Tetragonal Zr5ScRu2Pt4 from first principles

This crystal was built from Sc3RuPt2 (P4/mmm) by replacing 83.3% of the Sc by Zr in an ordered pattern.

We optimised the atoms and lattice with plane-wave r2SCAN in our DFT code, keeping the symmetry. For comparison we relaxed it with PBEsol (our DFT code), the machine-learned potential MACE-MPA-0 and SG4 (VASP).

Computing times, on virtual CPUs of a shared AMD EPYC server
Method | k-points | One run
r2SCAN (our DFT code) | 7×7×7 | 1.9 min on 1 CPU
PBEsol (our DFT code) | 7×7×7 | 71 s on 1 CPU
SG4 (VASP) | 7×7×7 | not given
r2SCAN+D3(BJ)+SOC (our DFT code) | 7×7×7 | 2.3 min on 2 CPUs
MACE-MPA-0 | n/a | under 1 s on 1 CPU
One run is the wall time to compute the 12-atom cell from scratch, at fixed geometry with those k-points, plus any analysis of its bands, orbitals and charges, which differs between methods.

SG4 is a GGA for solids, built on the semiclassical atom's expansion to fourth order. The density of states is a broadened average over interpolated bands, and can be 20% or more from the value at the Fermi level itself.

The crystal is tetragonal, I4mm (No. 107), with a = 4.587 Å, c = 20.604 Å. Its sites are Zr 2a (0, 0, 0.0032), 2a (0, 0, 0.4989), 2a (0, 0, 0.6702), 2a (0, 0, 0.3280), 2a (0, 0, 0.8297); Sc 2a (0, 0, 0.1696); Ru 4b (0, 1/2, 0.2502); Pt 4b (0, 1/2, 0.0914), 4b (0, 1/2, 0.4086).

Property | Method and value
Formation energy (eV/atom) | r2SCAN gives −0.941, PBEsol gives −0.859, MACE-MPA-0 gives −0.867, SG4 gives −0.840
Volume per atom (Å³) | r2SCAN gives 18.06, PBEsol gives 17.60, MACE-MPA-0 gives 18.41, SG4 gives 17.62
Bulk modulus (GPa) | PBEsol gives 179
Density of states within 0.4 eV of E_F (states/eV per atom) | r2SCAN gives 0.65, PBEsol gives 0.71, SG4 gives 0.71

It has no band gap in r2SCAN.

At 0 K, MACE-MPA-0 finds a vibration that is very soft or unstable.